Relaxed structures: Pt3Se4Te2

Sheets with different numbers of layers were taken from layered Pt3Se4Te2, stacked as in the bulk. Each sheet stands free in vacuum, and its atoms and in-plane lattice relaxed.

Pt3Se4Te2 (Cm), relaxed in rVV10:
{"group": "Cm", "cell": {"a": 12.463, "b": 3.938, "c": 8.563, "beta": 94.27}, "sites": [["Pt", "2a", 0.0043, 0, 0.0029], ["Pt", "2a", 0.1671, 0.5, 0.3273], ["Pt", "2a", 0.3337, 0, 0.6642], ["Se", "2a", 0.028, 0.5, 0.8086], ["Se", "2a", 0.2, 0, 0.1361], ["Se", "2a", 0.3599, 0.5, 0.4667], ["Se", "2a", 0.4761, 0, 0.1927], ["Te", "2a", 0.13, 0, 0.531], ["Te", "2a", 0.3008, 0.5, 0.8705]]}

Pt3Se4Te2 (Cm), relaxed in r2SCAN+D3(BJ)-ATM:
{"group": "Cm", "cell": {"a": 12.402, "b": 3.849, "c": 8.463, "beta": 95.68}, "sites": [["Pt", "2a", 0.0048, 0, 0.0019], ["Pt", "2a", 0.1673, 0.5, 0.327], ["Pt", "2a", 0.333, 0, 0.6656], ["Se", "2a", 0.026, 0.5, 0.8098], ["Se", "2a", 0.199, 0, 0.1377], ["Se", "2a", 0.3575, 0.5, 0.4703], ["Se", "2a", 0.4788, 0, 0.1892], ["Te", "2a", 0.1313, 0, 0.5285], ["Te", "2a", 0.3022, 0.5, 0.87]]}

A sheet of Pt3Se4Te2 (Cm), 1 layer, relaxed in r2SCAN+D3(BJ):
9
Lattice="9.9962 0.0035 0 -0.7161 3.712 0 0 0 15.7869" pbc="T T F"
Se 2.15 0.415 6.452
Se 8.564 1.652 6.571
Se 4.991 2.888 6.58
Pt 0.034 0.007 7.825
Pt 2.818 2.469 7.817
Pt 6.427 1.24 7.904
Se 0.72 2.064 9.087
Te 4.224 0.815 9.301
Te 7.192 3.313 9.335

A sheet of Pt3Se4Te2 (Cm), 1 layer, relaxed in rVV10:
9
Lattice="10.1902 0.0032 0 -0.7302 3.7847 0 0 0 15.7869" pbc="T T F"
Se 2.192 0.423 6.427
Se 8.729 1.684 6.543
Se 5.089 2.945 6.553
Pt 0.033 0.006 7.823
Pt 2.874 2.517 7.816
Pt 6.551 1.264 7.903
Se 0.734 2.104 9.113
Te 4.307 0.831 9.331
Te 7.331 3.377 9.364

A sheet of Pt3Se4Te2 (Cm), 1 layer, relaxed in r2SCAN+D3(BJ)-ATM:
9
Lattice="10.0029 0.0034 0 -0.7167 3.7146 0 0 0 15.7869" pbc="T T F"
Se 2.151 0.415 6.454
Se 8.57 1.653 6.572
Se 4.994 2.89 6.582
Pt 0.034 0.007 7.826
Pt 2.82 2.471 7.817
Pt 6.431 1.241 7.904
Se 0.721 2.066 9.086
Te 4.227 0.816 9.299
Te 7.197 3.315 9.333

A sheet of Pt3Se4Te2 (Cm), 2 layers, relaxed in r2SCAN+D3(BJ):
18
Lattice="10.0562 0.0031 0 -0.7206 3.7349 0 0 0 20.9946" pbc="T T F"
Se 2.142 0.413 6.349
Se 8.613 1.662 6.474
Se 4.998 2.901 6.461
Pt 0.024 0.005 7.73
Pt 2.816 2.48 7.704
Pt 6.448 1.244 7.784
Se 0.718 2.075 8.969
Te 4.237 0.817 9.151
Te 7.208 3.328 9.187
Se 8.651 1.669 11.822
Se 2.12 0.409 11.916
Se 5.025 2.907 11.895
Pt 6.497 1.253 13.131
Pt 2.864 2.49 13.201
Pt 9.301 3.731 13.168
Se 7.17 3.32 14.415
Te 4.358 0.841 14.62
Te 0.672 2.067 14.64

A sheet of Pt3Se4Te2 (Cm), 2 layers, relaxed in rVV10:
18
Lattice="10.282 0.0037 0 -0.7366 3.8178 0 0 0 20.9946" pbc="T T F"
Se 2.19 0.422 6.367
Se 8.815 1.701 6.479
Se 5.103 2.964 6.461
Pt 2.879 2.535 7.742
Pt 0.027 0.005 7.767
Pt 6.592 1.272 7.802
Se 0.734 2.122 9.038
Te 4.34 0.837 9.206
Te 7.364 3.401 9.231
Se 2.168 0.418 11.85
Se 8.841 1.706 11.769
Se 5.139 2.972 11.843
Pt 6.643 1.282 13.104
Pt 9.512 3.815 13.13
Pt 2.926 2.545 13.164
Se 7.335 3.395 14.414
Te 4.45 0.859 14.615
Te 0.689 2.113 14.632

A sheet of Pt3Se4Te2 (Cm), 2 layers, relaxed in r2SCAN+D3(BJ)-ATM:
18
Lattice="10.0598 0.0032 0 -0.7208 3.7361 0 0 0 20.9946" pbc="T T F"
Se 2.144 0.414 6.3
Se 8.614 1.662 6.425
Se 5.001 2.902 6.416
Pt 0.024 0.005 7.678
Pt 6.451 1.245 7.738
Pt 2.818 2.481 7.656
Se 0.717 2.076 8.92
Te 4.237 0.817 9.106
Te 7.213 3.329 9.142
Se 8.652 1.669 11.867
Se 5.027 2.907 11.943
Se 2.123 0.41 11.963
Pt 6.499 1.254 13.18
Pt 9.304 3.733 13.214
Pt 2.866 2.491 13.251
Se 7.174 3.322 14.461
Te 4.359 0.841 14.67
Te 0.671 2.067 14.685
